Relaxed structures: Cd4HgS2Se3

In Cd4HgS2Se3, one S atom in 6 (next to 4 Cd) was replaced by P, Cl or Te. All runs used one cell of 30 atoms, in which the atoms and the lattice relaxed.

Cd4HgS2Se3 (P1), relaxed in r2SCAN:
30
Lattice="-1.6424 -4.2732 5.8067 -1.6418 8.5445 5.8055 -9.4558 2.1364 -5.8103" pbc="T T T"
Cd -9.372 2.137 -5.743
S -7.78 2.136 -3.758
Cd -8.207 4.272 -2.41
Se -10.681 0 -1.46
Se -10.681 4.272 -1.461
Se -6.596 0 -0.3
Se -6.596 4.272 -0.3
Cd -11.014 2.136 0.063
Cd -11.014 6.409 0.063
Se -2.449 -0.001 0.882
Cd -7.008 -2.137 1.206
Cd -7.008 2.136 1.206
Cd -7.008 6.408 1.206
S -9.422 2.135 2.048
S -9.422 6.408 2.048
Cd -2.98 -2.137 2.351
Cd -2.979 2.135 2.351
S -5.38 -2.136 3.17
S -5.38 2.136 3.17
S -5.38 6.409 3.169
Cd -9.849 4.271 3.397
Cd -9.849 8.544 3.396
Se -12.323 4.272 4.345
Hg -5.724 0 4.588
Hg -5.724 4.273 4.588
Hg -5.724 8.545 4.587
Se -8.238 4.272 5.506
Se -4.092 -0.001 6.688
Se -4.091 4.271 6.687
Cd -4.622 2.135 8.157

Cd4HgS2Se3 (P1), relaxed in PBEsol:
30
Lattice="-1.629 -4.235 5.7577 -1.6281 8.4672 5.7558 -9.3736 2.1173 -5.7598" pbc="T T T"
Cd -9.288 2.117 -5.689
S -7.712 2.117 -3.721
Cd -8.138 4.234 -2.387
Se -10.591 -0.001 -1.446
Se -10.591 4.233 -1.447
Se -6.536 0 -0.297
Se -6.536 4.234 -0.298
Cd -10.916 2.116 0.068
Cd -10.916 6.35 0.068
Se -2.428 0 0.872
Cd -6.95 -2.117 1.197
Cd -6.95 2.117 1.197
Cd -6.949 6.351 1.196
S -9.34 2.116 2.036
S -9.34 6.35 2.035
Cd -2.956 -2.117 2.33
Cd -2.956 2.117 2.329
S -5.335 -2.118 3.144
S -5.335 2.116 3.144
S -5.335 6.35 3.143
Cd -9.766 4.233 3.37
Cd -9.766 8.467 3.37
Se -12.22 4.232 4.31
Hg -5.673 -0.002 4.542
Hg -5.673 4.232 4.541
Hg -5.673 8.467 4.541
Se -8.165 4.233 5.46
Se -4.057 -0.001 6.629
Se -4.057 4.233 6.628
Cd -4.584 2.116 8.086

P substituting for S (next to 4 Cd) in Cd4HgS2Se3 (P1), 1 in 6, relaxed in r2SCAN:
30
Lattice="-1.6365 -4.2561 5.8002 -1.6603 8.5402 5.8141 -9.47 2.144 -5.8056" pbc="T T T"
Cd -9.359 2.125 -5.684
P -7.792 2.153 -3.75
Cd -8.226 4.241 -2.437
Se -10.688 0.004 -1.456
Se -10.704 4.304 -1.438
Se -6.611 -0.011 -0.291
Se -6.624 4.295 -0.282
Cd -11.021 2.15 0.063
Cd -11.032 6.44 0.083
Se -2.464 0.01 0.852
Cd -7.03 2.141 1.204
Cd -7.033 6.433 1.222
Cd -7.068 -2.149 1.253
S -9.44 2.169 2.059
S -9.443 6.418 2.064
Cd -2.951 -2.117 2.345
Cd -2.972 2.128 2.362
S -5.35 -2.117 3.16
S -5.384 2.125 3.161
S -5.392 6.424 3.176
Cd -9.869 4.29 3.42
Cd -9.869 8.592 3.384
Hg -5.763 -0.006 4.597
Hg -5.722 4.262 4.56
Hg -5.785 8.566 4.591
Se -8.221 4.294 5.5
Se -4.096 0.006 6.677
Se -4.104 4.29 6.678
Cd -4.635 2.147 8.136
Se -2.887 2.156 10.134

P substituting for S (next to 4 Cd) in Cd4HgS2Se3 (P1), 1 in 6, relaxed in PBEsol:
30
Lattice="-1.6227 -4.2175 5.7536 -1.6469 8.4585 5.7641 -9.386 2.1258 -5.7567" pbc="T T T"
Cd -9.274 2.108 -5.632
P -7.723 2.131 -3.713
Cd -8.155 4.204 -2.415
Se -10.597 0.002 -1.441
Se -10.61 4.265 -1.426
Se -6.549 -0.014 -0.287
Se -6.563 4.255 -0.283
Cd -10.922 2.129 0.066
Cd -10.934 6.38 0.088
Se -2.441 0.009 0.843
Cd -7.006 -2.127 1.244
Cd -6.969 2.12 1.191
Cd -6.974 6.372 1.213
S -9.356 2.146 2.045
S -9.361 6.358 2.052
Cd -2.926 -2.095 2.328
Cd -2.947 2.108 2.341
S -5.305 -2.097 3.136
S -5.338 2.107 3.134
S -5.346 6.363 3.15
Cd -9.785 4.247 3.393
Cd -9.784 8.51 3.36
Hg -5.709 -0.003 4.55
Hg -5.674 4.225 4.517
Hg -5.732 8.486 4.545
Se -8.15 4.252 5.456
Se -4.061 0.004 6.619
Se -4.071 4.248 6.62
Cd -4.596 2.124 8.068
Se -2.865 2.133 10.052

Cl substituting for S (next to 4 Cd) in Cd4HgS2Se3 (P1), 1 in 6, relaxed in r2SCAN:
30
Lattice="-1.6475 -4.3167 5.8375 -1.6428 8.6325 5.8382 -9.5188 2.1544 -5.8534" pbc="T T T"
Cl -7.853 2.152 -3.77
Cd -8.3 4.535 -2.271
Se -10.756 0.021 -1.459
Se -10.734 8.608 -1.467
Se -6.624 0.03 -0.31
Se -6.596 4.301 -0.309
Cd -11.103 2.176 0.079
Cd -11.133 6.459 0.056
Se -2.494 -0.006 0.92
Cd -7.048 2.175 1.216
Cd -7.014 6.45 1.208
S -9.478 2.178 2.041
S -9.47 6.443 2.009
Cd -3.003 2.187 2.336
Cd -2.999 -2.18 2.363
S -5.405 -2.155 3.194
S -5.404 2.177 3.154
S -5.398 6.454 3.171
Cd -9.9 4.327 3.401
Cd -9.93 8.397 3.527
Se -1.262 2.151 4.375
Hg -5.699 0.044 4.563
Hg -5.75 4.309 4.597
Hg -5.706 8.603 4.563
Se -8.304 4.291 5.526
Se -4.11 0.01 6.72
Se -4.128 4.307 6.739
Cd -8.468 6.472 6.962
Cd -4.634 2.148 8.203
Cd -3.362 4.306 11.608

Cl substituting for S (next to 4 Cd) in Cd4HgS2Se3 (P1), 1 in 6, relaxed in PBEsol:
30
Lattice="-1.6352 -4.2739 5.7884 -1.6308 8.5489 5.7904 -9.4326 2.1331 -5.7999" pbc="T T T"
Cl -7.778 2.133 -3.735
Cd -8.227 4.485 -2.25
Se -10.639 8.522 -1.452
Se -6.557 0.034 -0.306
Se -6.531 4.258 -0.302
Cd -11.004 2.155 0.088
Cd -11.03 6.394 0.062
Se -2.475 -0.005 0.907
Cd -6.988 2.153 1.215
Cd -6.953 6.387 1.203
S -9.392 2.157 2.029
S -9.383 6.379 1.996
Cd -2.976 -2.16 2.34
Cd -2.981 2.165 2.316
S -5.358 2.156 3.138
S -5.36 -2.135 3.174
S -5.352 6.392 3.153
Cd -9.815 4.285 3.376
Cd -9.844 8.32 3.498
Se -1.258 2.128 4.337
Se -1.231 -2.107 4.352
Hg -5.657 0.038 4.525
Hg -5.661 8.52 4.529
Hg -5.703 4.27 4.559
Se -8.226 4.248 5.48
Se -4.081 0.012 6.66
Se -4.096 4.265 6.678
Cd -8.405 6.41 6.909
Cd -4.598 2.13 8.137
Cd -3.33 4.267 11.514

Te substituting for S (next to 4 Cd) in Cd4HgS2Se3 (P1), 1 in 6, relaxed in r2SCAN:
30
Lattice="-1.6546 -4.3058 5.8502 -1.6543 8.61 5.8491 -9.5226 2.153 -5.8527" pbc="T T T"
Te -7.829 2.149 -3.779
Cd -8.305 4.482 -2.302
Se -6.599 0.006 -0.278
Se -6.625 4.335 -0.245
Cd -11.1 2.158 0.074
Cd -11.13 6.48 0.095
Se -2.546 0.014 0.865
Cd -7.061 2.155 1.221
Cd -7.046 6.48 1.257
S -9.488 2.2 2.057
S -9.489 6.414 2.06
Cd -2.955 -2.134 2.34
Cd -2.98 2.16 2.364
S -5.338 -2.135 3.215
S -5.402 2.137 3.176
S -5.402 6.46 3.207
Cd -9.923 4.309 3.441
Cd -9.956 8.429 3.553
Se -1.278 -2.143 4.388
Se -1.281 2.182 4.424
Hg -5.788 0.009 4.611
Hg -5.735 4.275 4.584
Hg -5.784 8.636 4.561
Se -8.252 4.263 5.519
Cd -1.734 8.577 5.773
Se -4.13 -0.013 6.717
Se -4.146 4.307 6.739
Cd -8.49 6.427 7.018
Cd -4.663 2.13 8.177
Se -2.909 2.107 10.184

Te substituting for S (next to 4 Cd) in Cd4HgS2Se3 (P1), 1 in 6, relaxed in PBEsol:
30
Lattice="-1.6403 -4.2675 5.7996 -1.6397 8.5323 5.7979 -9.4406 2.1337 -5.8023" pbc="T T T"
Te -7.762 2.129 -3.742
Cd -8.234 4.442 -2.282
Se -6.542 0.007 -0.277
Se -6.563 4.295 -0.247
Cd -11.001 2.139 0.078
Cd -11.032 6.421 0.098
Se -2.524 0.014 0.857
Cd -7.001 2.137 1.21
Cd -6.986 6.419 1.245
S -9.404 2.18 2.042
S -9.405 6.356 2.042
Cd -2.932 -2.117 2.32
Cd -2.955 2.143 2.342
S -5.356 2.12 3.147
S -5.294 -2.119 3.189
S -5.356 6.401 3.179
Cd -9.839 4.271 3.412
Cd -9.872 8.351 3.521
Se -1.268 -2.123 4.352
Se -1.271 2.161 4.385
Hg -5.688 4.239 4.539
Hg -5.731 8.553 4.519
Hg -5.733 0.009 4.56
Se -8.18 4.226 5.472
Cd -1.715 8.5 5.727
Se -4.094 -0.012 6.654
Se -4.111 4.267 6.677
Cd -8.419 6.371 6.96
Cd -4.624 2.111 8.106
Se -2.885 2.087 10.097
